Relaxed structures: Pd2CdIn5

Hydrostatic pressure was applied to Pd2CdIn5. The atoms and the lattice relaxed at each pressure.

Pd2CdIn5 (Amm2), relaxed in PBEsol (VASP):
{"group": "Amm2", "cell": {"a": 8.734, "b": 3.823, "c": 9.952}, "sites": [["Cd", "2b", 0.5, 0, 0.9451], ["In", "2a", 0, 0, 0.0576], ["In", "4c", 0.2081, 0, 0.3595], ["In", "4c", 0.301, 0, 0.638], ["Pd", "2a", 0, 0, 0.77], ["Pd", "2b", 0.5, 0, 0.2323]]}

Pd2CdIn5 (Amm2), at 1 GPa, relaxed in r2SCAN (VASP):
{"group": "Amm2", "cell": {"a": 8.749, "b": 3.899, "c": 9.901}, "sites": [["Cd", "2b", 0.5, 0, 0.9426], ["In", "2a", 0, 0, 0.0598], ["In", "4c", 0.2076, 0, 0.3587], ["In", "4c", 0.3011, 0, 0.6391], ["Pd", "2a", 0, 0, 0.7726], ["Pd", "2b", 0.5, 0, 0.2293]]}

Pd2CdIn5 (Amm2), at 1 GPa, relaxed in PBEsol (VASP):
{"group": "Amm2", "cell": {"a": 8.765, "b": 3.741, "c": 9.982}, "sites": [["Cd", "2b", 0.5, 0, 0.9471], ["In", "2a", 0, 0, 0.0559], ["In", "4c", 0.2093, 0, 0.3602], ["In", "4c", 0.3, 0, 0.637], ["Pd", "2a", 0, 0, 0.7688], ["Pd", "2b", 0.5, 0, 0.2339]]}

Pd2CdIn5 (Amm2), at 2 GPa, relaxed in r2SCAN (VASP):
{"group": "Amm2", "cell": {"a": 8.73, "b": 3.856, "c": 9.902}, "sites": [["Cd", "2b", 0.5, 0, 0.9442], ["In", "2a", 0, 0, 0.0583], ["In", "4c", 0.2081, 0, 0.3592], ["In", "4c", 0.3006, 0, 0.6385], ["Pd", "2a", 0, 0, 0.7713], ["Pd", "2b", 0.5, 0, 0.2308]]}

Pd2CdIn5 (Amm2), at 2 GPa, relaxed in PBEsol (VASP):
{"group": "Amm2", "cell": {"a": 8.754, "b": 3.7, "c": 9.979}, "sites": [["Cd", "2b", 0.5, 0, 0.9483], ["In", "2a", 0, 0, 0.0548], ["In", "4c", 0.2098, 0, 0.3606], ["In", "4c", 0.2994, 0, 0.6365], ["Pd", "2a", 0, 0, 0.7679], ["Pd", "2b", 0.5, 0, 0.2348]]}

Pd2CdIn5 (Amm2), at 3 GPa, relaxed in r2SCAN (VASP) (doubtful):
{"group": "Amm2", "cell": {"a": 8.712, "b": 3.822, "c": 9.889}, "sites": [["Cd", "2b", 0.5, 0, 0.9452], ["In", "2a", 0, 0, 0.0573], ["In", "4c", 0.2085, 0, 0.3596], ["In", "4c", 0.3001, 0, 0.6381], ["Pd", "2a", 0, 0, 0.7704], ["Pd", "2b", 0.5, 0, 0.2317]]}

Pd2CdIn5 (Amm2), at 3 GPa, relaxed in PBEsol (VASP):
{"group": "Amm2", "cell": {"a": 8.739, "b": 3.658, "c": 9.99}, "sites": [["Cd", "2b", 0.5, 0, 0.9496], ["In", "2a", 0, 0, 0.0536], ["In", "4c", 0.2104, 0, 0.3611], ["In", "4c", 0.2986, 0, 0.636], ["Pd", "2a", 0, 0, 0.7669], ["Pd", "2b", 0.5, 0, 0.2358]]}
